Relaxed structures: CdGa2O4

In CdGa2O4, every Ga atom was replaced by Al, Sc or In. Each began in the structure of CdGa2O4, and the atoms and the lattice relaxed within its symmetry.

CdGa2O4 (P-42m), relaxed in HSE06 (VASP):
{"group": "P-42m", "cell": {"a": 4.356, "c": 5.249}, "sites": [["Cd", "1a", 0, 0, 0], ["Ga", "2f", 0, 0.5, 0.5], ["O", "4n", 0.2471, 0.2471, 0.303]]}

CdGa2O4 (P-42m), relaxed in PBEsol (VASP):
{"group": "P-42m", "cell": {"a": 4.344, "c": 5.224}, "sites": [["Cd", "1a", 0, 0, 0], ["Ga", "2f", 0, 0.5, 0.5], ["O", "4n", 0.2503, 0.2503, 0.2991]]}

CdGa2O4 (P-42m), relaxed in r2SCAN (VASP):
{"group": "P-42m", "cell": {"a": 4.35, "c": 5.25}, "sites": [["Cd", "1a", 0, 0, 0], ["Ga", "2f", 0, 0.5, 0.5], ["O", "4n", 0.2492, 0.2492, 0.3008]]}

CdGa2O4 (P-42m), relaxed in WC (GPAW):
{"group": "P-42m", "cell": {"a": 4.392, "c": 5.229}, "sites": [["Cd", "1a", 0, 0, 0], ["Ga", "2f", 0, 0.5, 0.5], ["O", "4n", 0.2502, 0.2502, 0.2926]]}

CdGa2O4 (P-42m), relaxed in rSCAN (VASP):
{"group": "P-42m", "cell": {"a": 4.341, "c": 5.248}, "sites": [["Cd", "1a", 0, 0, 0], ["Ga", "2f", 0, 0.5, 0.5], ["O", "4n", 0.249, 0.249, 0.301]]}

CdGa2O4 (P-42m), relaxed in TM (VASP):
{"group": "P-42m", "cell": {"a": 4.344, "c": 5.263}, "sites": [["Cd", "1a", 0, 0, 0], ["Ga", "2f", 0, 0.5, 0.5], ["O", "4n", 0.2525, 0.2525, 0.2979]]}

CdAl2O4 (P-42m), relaxed in HSE06 (VASP):
{"group": "P-42m", "cell": {"a": 4.227, "c": 5.161}, "sites": [["Al", "2f", 0, 0.5, 0.5], ["Cd", "1a", 0, 0, 0], ["O", "4n", 0.2483, 0.2483, 0.3147]]}

CdAl2O4 (P-42m), relaxed in WC (GPAW):
{"group": "P-42m", "cell": {"a": 4.247, "c": 5.105}, "sites": [["Al", "2f", 0, 0.5, 0.5], ["Cd", "1a", 0, 0, 0], ["O", "4n", 0.2498, 0.2498, 0.3102]]}

CdAl2O4 (P-42m), relaxed in rSCAN (VASP):
{"group": "P-42m", "cell": {"a": 4.219, "c": 5.138}, "sites": [["Al", "2f", 0, 0.5, 0.5], ["Cd", "1a", 0, 0, 0], ["O", "4n", 0.2493, 0.2493, 0.3145]]}

CdAl2O4 (P-42m), relaxed in TM (VASP):
{"group": "P-42m", "cell": {"a": 4.218, "c": 5.163}, "sites": [["Al", "2f", 0, 0.5, 0.5], ["Cd", "1a", 0, 0, 0], ["O", "4n", 0.2516, 0.2516, 0.3126]]}

CdSc2O4 (P-42m), unstable to distortion according to a learned potential, relaxed in HSE06 (VASP):
{"group": "P-42m", "cell": {"a": 4.81, "c": 5.051}, "sites": [["Cd", "1a", 0, 0, 0], ["O", "4n", 0.2382, 0.2382, 0.2956], ["Sc", "2f", 0, 0.5, 0.5]]}

CdSc2O4 (P-42m), unstable to distortion according to a learned potential, relaxed in PBEsol (VASP):
{"group": "P-42m", "cell": {"a": 4.799, "c": 4.973}, "sites": [["Cd", "1a", 0, 0, 0], ["O", "4n", 0.2405, 0.2405, 0.293], ["Sc", "2f", 0, 0.5, 0.5]]}

CdSc2O4 (P-42m), unstable to distortion according to a learned potential, relaxed in r2SCAN (VASP):
{"group": "P-42m", "cell": {"a": 4.819, "c": 5.019}, "sites": [["Cd", "1a", 0, 0, 0], ["O", "4n", 0.2398, 0.2398, 0.2936], ["Sc", "2f", 0, 0.5, 0.5]]}

CdSc2O4 (P-42m), unstable to distortion according to a learned potential, relaxed in WC (GPAW):
{"group": "P-42m", "cell": {"a": 4.792, "c": 4.947}, "sites": [["Cd", "1a", 0, 0, 0], ["O", "4n", 0.2402, 0.2402, 0.2926], ["Sc", "2f", 0, 0.5, 0.5]]}

CdSc2O4 (P-42m), unstable to distortion according to a learned potential, relaxed in rSCAN (VASP):
{"group": "P-42m", "cell": {"a": 4.809, "c": 5.009}, "sites": [["Cd", "1a", 0, 0, 0], ["O", "4n", 0.2398, 0.2398, 0.2936], ["Sc", "2f", 0, 0.5, 0.5]]}

CdSc2O4 (P-42m), unstable to distortion according to a learned potential, relaxed in TM (VASP):
{"group": "P-42m", "cell": {"a": 4.831, "c": 4.972}, "sites": [["Cd", "1a", 0, 0, 0], ["O", "4n", 0.2429, 0.2429, 0.291], ["Sc", "2f", 0, 0.5, 0.5]]}

CdIn2O4 (P-42m), unstable to distortion according to a learned potential, relaxed in HSE06 (VASP):
{"group": "P-42m", "cell": {"a": 4.875, "c": 5.199}, "sites": [["Cd", "1a", 0, 0, 0], ["In", "2f", 0, 0.5, 0.5], ["O", "4n", 0.2375, 0.2375, 0.2837]]}

CdIn2O4 (P-42m), unstable to distortion according to a learned potential, relaxed in PBEsol (VASP):
{"group": "P-42m", "cell": {"a": 4.858, "c": 5.161}, "sites": [["Cd", "1a", 0, 0, 0], ["In", "2f", 0, 0.5, 0.5], ["O", "4n", 0.2416, 0.2416, 0.2775]]}

CdIn2O4 (P-42m), unstable to distortion according to a learned potential, relaxed in r2SCAN (VASP):
{"group": "P-42m", "cell": {"a": 4.872, "c": 5.18}, "sites": [["Cd", "1a", 0, 0, 0], ["In", "2f", 0, 0.5, 0.5], ["O", "4n", 0.2403, 0.2403, 0.2802]]}

CdIn2O4 (P-42m), unstable to distortion according to a learned potential, relaxed in WC (GPAW):
{"group": "P-42m", "cell": {"a": 4.849, "c": 5.144}, "sites": [["Cd", "1a", 0, 0, 0], ["In", "2f", 0, 0.5, 0.5], ["O", "4n", 0.241, 0.241, 0.2773]]}

CdIn2O4 (P-42m), unstable to distortion according to a learned potential, relaxed in rSCAN (VASP):
{"group": "P-42m", "cell": {"a": 4.865, "c": 5.162}, "sites": [["Cd", "1a", 0, 0, 0], ["In", "2f", 0, 0.5, 0.5], ["O", "4n", 0.2404, 0.2404, 0.2802]]}

CdIn2O4 (P-42m), unstable to distortion according to a learned potential, relaxed in TM (VASP):
{"group": "P-42m", "cell": {"a": 4.848, "c": 5.195}, "sites": [["Cd", "1a", 0, 0, 0], ["In", "2f", 0, 0.5, 0.5], ["O", "4n", 0.2453, 0.2453, 0.2747]]}

CdAl2O4 (P-42m), held on the lattice of CdGa2O4, relaxed in HSE06 (VASP):
{"group": "P-42m", "cell": {"a": 4.356, "c": 5.249}, "sites": [["Al", "2f", 0, 0.5, 0.5], ["Cd", "1a", 0, 0, 0], ["O", "4n", 0.244, 0.244, 0.3212]]}

CdAl2O4 (P-42m), held on the lattice of CdGa2O4, relaxed in PBEsol (VASP):
{"group": "P-42m", "cell": {"a": 4.344, "c": 5.224}, "sites": [["Al", "2f", 0, 0.5, 0.5], ["Cd", "1a", 0, 0, 0], ["O", "4n", 0.2456, 0.2456, 0.318]]}

CdAl2O4 (P-42m), held on the lattice of CdGa2O4, relaxed in r2SCAN (VASP):
{"group": "P-42m", "cell": {"a": 4.35, "c": 5.25}, "sites": [["Al", "2f", 0, 0.5, 0.5], ["Cd", "1a", 0, 0, 0], ["O", "4n", 0.2449, 0.2449, 0.3211]]}

CdAl2O4 (P-42m), held on the lattice of CdGa2O4, relaxed in WC (GPAW):
{"group": "P-42m", "cell": {"a": 4.392, "c": 5.229}, "sites": [["Al", "2f", 0, 0.5, 0.5], ["Cd", "1a", 0, 0, 0], ["O", "4n", 0.2441, 0.2441, 0.3183]]}

CdAl2O4 (P-42m), held on the lattice of CdGa2O4, relaxed in rSCAN (VASP):
{"group": "P-42m", "cell": {"a": 4.34, "c": 5.25}, "sites": [["Al", "2f", 0, 0.5, 0.5], ["Cd", "1a", 0, 0, 0], ["O", "4n", 0.2448, 0.2448, 0.3212]]}

CdAl2O4 (P-42m), held on the lattice of CdGa2O4, relaxed in TM (VASP):
{"group": "P-42m", "cell": {"a": 4.344, "c": 5.263}, "sites": [["Al", "2f", 0, 0.5, 0.5], ["Cd", "1a", 0, 0, 0], ["O", "4n", 0.2465, 0.2465, 0.3195]]}
